Relaxed structures: HgGa2S2Se2

One point defect at a time was put into HgGa2S2Se2: S vacancy (site 2 of 2); Ga vacancy (site 1 of 2); Hg vacancy. The perfect cell has 35 atoms. Its lattice was held, and the atoms relaxed.

HgGa2S2Se2 (P1), relaxed in HSE06:
35
Lattice="-2.8022 -8.4761 5.3194 8.5782 -2.7497 5.3013 -8.5099 2.9868 5.3157" pbc="T T T"
Ga -2.889 0.056 2.662
Se -1.252 -4.301 3.821
S -4.331 -1.2 3.929
S 1.363 -1.202 3.923
Ga 0.042 -5.68 5.329
Hg -2.824 -2.763 5.303
Hg 2.87 -2.765 5.296
Ga -5.659 0.052 5.331
Ga 0.035 0.05 5.324
S -1.249 -6.979 6.71
S -6.949 -1.246 6.711
S -1.256 -1.248 6.705
Se -4.315 -4.318 6.833
Se 1.379 -4.32 6.826
Se 7.073 -4.322 6.82
Se -4.322 1.413 6.827
Ga 0.003 -8.422 7.975
Ga -5.698 -2.69 7.977
Ga -0.004 -2.692 7.97
Se -4.062 -7.047 9.135
Se 1.632 -7.049 9.129
Se -4.069 -1.317 9.13
Se 1.625 -1.319 9.124
S 4.254 -9.68 9.236
S -7.14 -3.946 9.244
S -1.446 -3.948 9.237
Ga 2.926 -8.428 10.637
Hg -5.633 -5.509 10.617
Hg 0.061 -5.511 10.611
Ga -2.775 -2.696 10.638
Hg 0.054 0.219 10.605
S 1.636 -9.726 12.018
S -4.065 -3.994 12.019
Se -1.43 -7.066 12.14
Ga -2.813 -5.438 13.285

A neutral S vacancy (site 2 of 2) in HgGa2S2Se2 (P1), 35-atom cell, relaxed in HSE06:
34
Lattice="-2.8022 -8.4761 5.3194 8.5782 -2.7497 5.3013 -8.5099 2.9868 5.3157" pbc="T T T"
Hg 0.066 -0.02 0.07
Ga -2.936 0.016 2.579
Se -1.22 -4.361 3.902
S -4.341 -1.255 3.887
Hg 2.095 -1.991 4.557
Hg -2.911 -2.835 5.246
Ga -5.62 0.002 5.328
Ga 0.121 -5.718 5.43
Se 1.472 -3.962 6.459
S 4.426 -1.33 6.619
S -6.9 -1.294 6.724
Se 7.12 -4.358 6.848
S -1.379 -1.309 6.801
Se -4.18 1.306 6.782
S -1.085 -7.115 6.855
Se -4.265 -4.353 6.898
Ga 0.072 -2.694 7.973
Ga 0.13 -8.672 8.12
Ga -5.614 -2.687 8.05
Se -4.051 -7.101 9.114
Se 1.703 -7.128 9.15
S -7.15 -3.964 9.235
S -1.372 -3.964 9.22
Se 1.675 -1.319 9.156
S 4.332 -9.702 9.299
Se -4.163 -1.287 9.291
Hg 0.127 -5.539 10.548
Hg -5.651 -5.441 10.62
Ga -2.743 -2.677 10.601
Ga 2.97 -8.48 10.729
Ga -3.181 -8.179 10.993
S -3.982 -4.048 12
Se -1.413 -7.11 12.148
Ga -2.771 -5.448 13.34

A neutral S vacancy (site 2 of 2) in HgGa2S2Se2 (P1), 35-atom cell, relaxed in PBEsol:
34
Lattice="-2.7558 -8.3492 5.2903 8.4376 -2.7136 5.2649 -8.3714 2.9353 5.2744" pbc="T T T"
Ga -2.901 0.007 2.558
Se -1.175 -4.278 3.841
S -4.308 -1.285 3.85
Hg 2.006 -1.865 4.607
Hg -2.82 -2.773 5.245
Ga -5.545 -0.005 5.304
Hg -2.704 -8.361 5.358
Ga 0.129 -5.637 5.386
Ga -0.149 0.11 5.466
Se 1.499 -3.91 6.435
S 4.291 -1.306 6.564
S -6.852 -1.234 6.729
S -1.125 -6.949 6.842
Se 7.033 -4.338 6.83
S -1.371 -1.234 6.769
Se -4.095 1.242 6.798
Se -4.159 -4.316 6.887
Ga 0.044 -2.666 7.92
Ga -5.546 -2.657 8.004
Ga 0.133 -8.48 8.059
Se -3.927 -7.003 9.009
Se 1.716 -6.945 9.063
S -1.417 -3.952 9.124
Se 1.67 -1.273 9.068
S 4.208 -9.612 9.205
S -7.056 -3.984 9.159
Se -4.122 -1.202 9.23
Hg -5.52 -5.442 10.537
Hg 0.1 -5.441 10.512
Ga -2.722 -2.64 10.531
Ga 2.914 -8.345 10.65
S -3.975 -3.974 11.945
Se -1.314 -7.055 12.09
Ga -2.738 -5.407 13.223

A neutral S vacancy (site 2 of 2) in HgGa2S2Se2 (P1), 35-atom cell, relaxed in r2SCAN:
34
Lattice="-2.7953 -8.4693 5.3067 8.5613 -2.7544 5.2797 -8.4933 2.9748 5.2855" pbc="T T T"
Ga -2.932 0.009 2.564
Se -1.208 -4.367 3.878
S -4.35 -1.264 3.859
Hg 2.018 -1.926 4.521
Hg -2.91 -2.84 5.219
Ga -5.612 -0.007 5.31
Hg -2.739 -8.485 5.373
Ga 0.131 -5.712 5.409
Ga -0.328 0.24 5.615
Se 1.484 -3.962 6.43
S 4.409 -1.345 6.586
S -6.888 -1.28 6.725
S -1.092 -7.079 6.842
Se 7.117 -4.377 6.837
S -1.376 -1.306 6.783
Se -4.174 1.287 6.77
Se -4.251 -4.367 6.883
Ga 0.069 -2.709 7.937
Ga -5.598 -2.694 8.028
Ga 0.133 -8.632 8.075
Se -4.025 -7.118 9.076
Se 1.719 -7.117 9.113
Se 1.681 -1.334 9.112
S 4.305 -9.712 9.249
S -7.145 -3.985 9.183
S -1.384 -3.984 9.166
Se -4.155 -1.292 9.27
Hg 0.128 -5.533 10.519
Hg -5.633 -5.455 10.579
Ga -2.732 -2.692 10.555
Ga 2.963 -8.488 10.692
S -3.971 -4.051 11.962
Se -1.391 -7.136 12.104
Ga -2.764 -5.474 13.276

A neutral Ga vacancy (site 1 of 2) in HgGa2S2Se2 (P1), 35-atom cell, spin-polarized, relaxed in HSE06:
34
Lattice="-2.8022 -8.4761 5.3194 8.5782 -2.7497 5.3013 -8.5099 2.9868 5.3157" pbc="T T T"
Ga -2.782 0.091 2.597
S -4.323 -1.122 3.814
Se -0.903 -3.96 4.081
S 1.357 -1.227 4.136
Hg -2.876 -2.593 5.238
Hg 2.742 -3.022 5.279
Ga -5.658 0.066 5.268
Hg -8.362 2.845 5.35
Se 0.425 -4.423 6.081
Se -4.208 -4.31 6.718
S -6.843 -1.271 6.691
S -1.4 -1.041 6.782
Se -4.389 1.492 6.766
Se 7.146 -4.406 6.877
S -1.599 -7.081 7.074
Ga -0.238 -2.709 7.818
Ga -5.645 -2.817 7.97
Ga -0.103 -8.475 8.075
Se 1.546 -1.455 8.977
Se 1.633 -7.081 9.058
Se -3.956 -7.005 9.132
S -1.474 -4.004 9.249
S -7.107 -3.931 9.183
Se -4.052 -1.394 9.208
S 4.448 -9.662 9.3
Ga 2.977 -8.437 10.587
Hg 0.17 -5.488 10.595
Hg -5.682 -5.254 10.629
Ga -2.722 -2.745 10.71
Ga -2.744 -8.339 10.772
S 1.697 -9.819 11.899
Se -1.264 -7.026 12.219
S -3.895 -4.059 12.162
Ga -2.563 -5.415 13.473

A neutral Ga vacancy (site 1 of 2) in HgGa2S2Se2 (P1), 35-atom cell, spin-polarized, relaxed in PBEsol:
34
Lattice="-2.7558 -8.3492 5.2903 8.4376 -2.7136 5.2649 -8.3714 2.9353 5.2744" pbc="T T T"
Ga -2.745 0.046 2.609
S -4.309 -1.198 3.757
Se -0.869 -3.841 3.97
S 1.293 -1.215 4.042
Hg -2.839 -2.577 5.236
Ga -5.567 0.043 5.234
Hg 2.694 -2.926 5.317
Hg -8.157 2.858 5.322
Se 0.465 -4.401 6.014
Se -4.118 -4.298 6.74
S -6.791 -1.225 6.683
S -1.416 -1.028 6.763
Se -4.262 1.398 6.761
S -1.472 -6.874 6.942
Se 7.093 -4.393 6.859
Ga -0.226 -2.711 7.759
Ga -5.558 -2.749 7.933
Ga -0.088 -8.316 7.983
Se 1.544 -1.424 8.891
Se 1.66 -6.939 8.975
Se -3.923 -6.854 9.087
Se -3.958 -1.317 9.129
S 4.347 -9.567 9.202
S -1.495 -4.02 9.151
S -7.043 -3.828 9.18
Ga 2.927 -8.331 10.518
Hg 0.151 -5.43 10.517
Hg -5.617 -5.269 10.515
Ga -2.686 -2.724 10.627
Ga -2.71 -8.209 10.706
S 1.621 -9.66 11.878
S -3.893 -4.002 12.07
Se -1.205 -6.969 12.178
Ga -2.513 -5.31 13.379

A neutral Ga vacancy (site 1 of 2) in HgGa2S2Se2 (P1), 35-atom cell, spin-polarized, relaxed in r2SCAN:
34
Lattice="-2.7953 -8.4693 5.3067 8.5613 -2.7544 5.2797 -8.4933 2.9748 5.2855" pbc="T T T"
Ga -2.786 0.086 2.59
S -4.339 -1.149 3.77
Se -0.897 -3.978 4.048
S 1.342 -1.215 4.09
Hg -2.878 -2.609 5.203
Ga -5.644 0.044 5.244
Hg 2.735 -2.994 5.293
Hg -8.281 2.857 5.318
Se 0.445 -4.44 6.069
Se -4.2 -4.322 6.712
S -6.841 -1.264 6.68
Se -4.366 1.449 6.748
Se 7.149 -4.398 6.849
S -1.403 -1.055 6.76
S -1.513 -7.037 6.993
Ga -0.245 -2.729 7.789
Ga -5.639 -2.811 7.943
Ga -0.088 -8.458 8.029
Se 1.557 -1.488 8.918
Se 1.654 -7.072 9.013
Se -3.984 -6.993 9.13
S -1.494 -4.023 9.203
S -7.111 -3.925 9.153
Se -4.041 -1.396 9.175
S 4.417 -9.68 9.253
Ga 2.975 -8.44 10.545
Hg 0.161 -5.503 10.549
Hg -5.684 -5.29 10.569
Ga -2.749 -8.34 10.734
Ga -2.717 -2.755 10.671
S 1.685 -9.791 11.881
S -3.894 -4.06 12.122
Se -1.265 -7.046 12.182
Ga -2.571 -5.43 13.42

A neutral Hg vacancy in HgGa2S2Se2 (P1), 35-atom cell, relaxed in HSE06:
34
Lattice="-2.8022 -8.4761 5.3194 8.5782 -2.7497 5.3013 -8.5099 2.9868 5.3157" pbc="T T T"
Ga -3.179 0.563 3.019
Se -1.206 -4.271 3.798
S 1.397 -1.152 3.911
S -4.421 -1.029 3.961
Hg 2.871 -2.818 5.169
Hg -2.806 -2.798 5.276
Ga 0.022 -5.684 5.387
Ga 0.073 0.02 5.37
Ga -5.8 0.097 5.475
S -1.287 -7.053 6.564
S -1.282 -1.267 6.695
Se -4.307 -4.319 6.787
Se 1.435 -4.267 6.828
S -6.978 -1.333 6.785
Se -4.344 1.45 6.844
Ga -0.024 -8.3 7.911
Ga -0.133 -2.829 7.93
Ga -5.643 -2.724 8.006
S -1.531 -4.272 8.996
Se 1.654 -7.002 9.095
Se -3.983 -1.362 9.118
Se -4.008 -6.989 9.176
S 4.298 -9.71 9.269
S -7.089 -3.93 9.306
Se 0.855 -1.371 9.726
Ga 2.994 -8.418 10.529
Ga -2.555 -2.862 10.45
Hg 0.049 -5.591 10.617
Hg -5.577 -5.365 10.797
Se -0.771 -1.55 11.442
S 1.592 -9.652 11.947
S -3.877 -3.913 12.019
Se -1.416 -7.105 12.201
Ga -2.813 -5.472 13.384

A neutral Hg vacancy in HgGa2S2Se2 (P1), 35-atom cell, relaxed in PBEsol:
34
Lattice="-2.7558 -8.3492 5.2903 8.4376 -2.7136 5.2649 -8.3714 2.9353 5.2744" pbc="T T T"
Ga -3.104 0.537 2.959
Se -1.16 -4.166 3.733
S 1.343 -1.187 3.837
S -4.38 -1.064 3.879
Hg 2.821 -2.776 5.147
Hg -2.779 -2.717 5.203
Ga 0.08 0.009 5.326
Ga 0.014 -5.588 5.351
Ga -5.703 0.108 5.421
S -1.31 -6.973 6.504
S -1.311 -1.209 6.676
Se -4.173 -4.297 6.758
Se 1.435 -4.229 6.827
S -6.892 -1.283 6.769
Se -4.203 1.372 6.826
Ga -0.008 -8.188 7.853
Ga -0.148 -2.774 7.9
Ga -5.532 -2.694 7.94
S -1.54 -4.248 8.945
Se 1.672 -6.863 9.003
Se -3.877 -1.31 9.038
Se -3.888 -6.854 9.071
S 4.235 -9.646 9.223
S -7.007 -3.906 9.204
Se 0.818 -1.273 9.681
Ga -2.536 -2.828 10.418
Ga 2.947 -8.309 10.458
Hg 0.059 -5.493 10.551
Hg -5.493 -5.318 10.678
Se -0.754 -1.551 11.452
S 1.507 -9.464 11.89
S -3.876 -3.849 11.978
Se -1.337 -7.049 12.152
Ga -2.772 -5.421 13.291

A neutral Hg vacancy in HgGa2S2Se2 (P1), 35-atom cell, relaxed in r2SCAN:
34
Lattice="-2.7953 -8.4693 5.3067 8.5613 -2.7544 5.2797 -8.4933 2.9748 5.2855" pbc="T T T"
Ga -3.17 0.556 2.99
Se -1.188 -4.268 3.774
S 1.375 -1.161 3.87
S -4.424 -1.042 3.913
Hg 2.853 -2.824 5.127
Hg -2.814 -2.789 5.234
Ga 0.068 0.009 5.342
Ga 0.023 -5.681 5.369
Ga -5.785 0.089 5.441
S -1.291 -7.054 6.534
S -1.289 -1.258 6.675
Se -4.287 -4.337 6.76
Se 1.432 -4.271 6.814
S -6.95 -1.329 6.77
Se -4.324 1.422 6.819
Ga -0.023 -8.301 7.878
Ga -0.14 -2.827 7.899
Ga -5.62 -2.738 7.972
Se 1.666 -7.006 9.049
S -1.539 -4.276 8.959
Se -3.991 -6.993 9.131
Se -3.955 -1.377 9.078
S 4.295 -9.728 9.243
S -7.084 -3.942 9.253
Se 0.854 -1.359 9.687
Ga -2.545 -2.869 10.427
Ga 2.983 -8.43 10.489
Hg 0.051 -5.591 10.579
Hg -5.564 -5.366 10.76
Se -0.769 -1.555 11.422
S 1.57 -9.635 11.913
S -3.868 -3.907 11.996
Se -1.405 -7.128 12.165
Ga -2.805 -5.492 13.334
